Trigonal TmFe6Co6C6 from first principles

The starting structure is that of DyCo12B6 (R-3m), with Dy replaced by Tm, the Co on one of its sites replaced by Fe, and B replaced by C.

Method
VASP relaxed the atoms and the lattice in PBE, with PBE PAW potentials (C, Fe_pv, Co, Tm_3), a 520 eV cutoff, Gaussian smearing of 0.1 eV and 5×5×5 k-points along the computed cell's own vectors. The spins are collinear and spin–orbit coupling is left out, so no moment has an orbital part. An atom's moment is the part within a sphere round it, so the atoms' moments needn't add up to the cell's. In a test, such moments on V to Ni lay typically 0.2 to 0.4 μB from measured ordered moments. In a test, a search of spin orders like the one below ended with antiparallel spins for three in four known antiferromagnets, and with parallel ones for seven in eight ferromagnets.

Computing times, on virtual CPUs of a shared server
Method | k-points | Work | Runs | Total CPU time
PBE (VASP) | 5×5×5 | 1 cell of 19 atoms, relaxed | 4 | 2.7 h
A total includes any relaxation, mostly from another method's geometry, and further runs for band edges, spin states, other properties or references, whose cells and meshes can differ.

The 4f electrons of Tm are frozen in the core, as in Tm³⁺, so no computed moment includes theirs. By Hund's rules the free ion has 7 μB, from spin and orbit together, and a crystal's field can lower that. The PBE formation energy is against the pure elements, each relaxed by the same method, and has no fitted corrections. In a test on known compounds, such values lay typically 0.05 eV per atom from measured enthalpies, and over 0.18 in one case of ten.

Results
Property | Method and value
Net spin moment of the 19-atom cell, without the 4f electrons of Tm | PBE gives 5.25 μB
Formation energy | PBE gives 0.046 eV/atom
Volume | PBE gives 9.48 Å³ per atom

In PBE the state given has parallel spins, and no gap or one of under 0.1 eV. Its spins started with sizes of 3 μB on Fe and 2.5 μB on Co. The crystal was first relaxed from a start with parallel spins, and two other patterns of signs were then tried at that geometry. The first state is the one given. The nearest other had antiparallel spins that cancel, and lay 31 meV per atom of Fe above it. An order that wasn't tried may lie lower. The relaxation kept the symmetry of the atoms and their starting spins. Any distortions of under 0.02 Å were then averaged out.

As the formation energy is positive, the crystal is unstable against its elements in this method.

Structure
The crystal is trigonal, R-3m (No. 166, hexagonal axes), with a = 9.248 Å, c = 7.297 Å. These and the sites are of the conventional cell, and the computed one has 19 atoms.

Element | Site | Position | Spin moment in PBE, without the 4f electrons of Tm (μB)
C | 18h | 0.1913, 0.3826, 0.0415 | −0.03
Fe | 18h | 0.0889, 0.1779, 0.3692 | 0.80
Co | 18g | 0, 0.3692, 1/2 | 0.13
Tm | 3a | 0, 0, 0 | −0.08